Computed properties of Ba2ZnCuP2 (P-6m2)

This crystal was modelled from Ba2PdCuP2 (P-6m2) by replacing Pd by Zn.

We optimised the atoms and lattice with plane-wave r2SCAN, keeping the symmetry. For comparison we relaxed it with the hybrid HSE06 and PBEsol.

Computing times, on virtual CPUs of a shared Intel Xeon server
Method | k-points | One run
r2SCAN | 10×10×4 | 2.7 min on 2 CPUs
PBEsol | 10×10×4 | 3.4 min on 1 CPU
r2SCAN+rVV10 | 10×10×4 | 2.1 min on 4 CPUs
HISS | 8×8×3 | 2.2 min on 6 CPUs
HSE06 | 8×8×3 | 2 min on 6 CPUs
One run is the wall time to compute the 6-atom cell from scratch, at fixed geometry with those k-points, plus any analysis of its bands, orbitals and charges, which differs between methods.

The formation energy's elemental references include orthorhombic P. The plasma energy is the unscreened one, from the bands' slopes on the Fermi surface, which was sampled on a fine grid of its own, and not on the k-mesh. It is not the plasmon's energy, which is shifted by transitions between bands. Among metals that have been measured, Drude fits to optical data mostly come within 10% of such values for simple and noble metals. They are up to about 40% lower for transition metals and their compounds, and lower still for strongly correlated ones. The mean over directions is a root mean square, and can be far from the value in any one direction: here the values in the basal plane and along c differ by a factor of up to 2.5. HSE06 tends to make a metal's bands too wide and its moments too large, so a GGA is often nearer to measurement. The spins were started parallel, and another order may lie lower.

Hexagonal, P-6m2 (No. 187), with a = 4.146 Å, c = 9.669 Å
P 1d (1/3, 2/3, 1/2), 1e (2/3, 1/3, 0)
Cu 1f (2/3, 1/3, 1/2)
Zn 1c (1/3, 2/3, 0)
Ba 2g (0, 0, 0.265)

Property | Method and value
Formation energy (eV/atom) | r2SCAN gives −0.853, HSE06 gives −0.809, PBEsol gives −0.760
Spin moment per atom (μB) | r2SCAN gives 0.07, HSE06 gives 0.12, PBEsol gives 0.02
Volume per atom (Å³) | r2SCAN gives 23.99, HSE06 gives 24.18, PBEsol gives 23.08
Drude plasma energy (mean over directions), in eV | r2SCAN gives 2.59, PBEsol gives 2.64

It has no band gap in r2SCAN. It has none in HISS or HSE06 either.

At 0 K, PBEsol finds no imaginary vibration at the zone centre.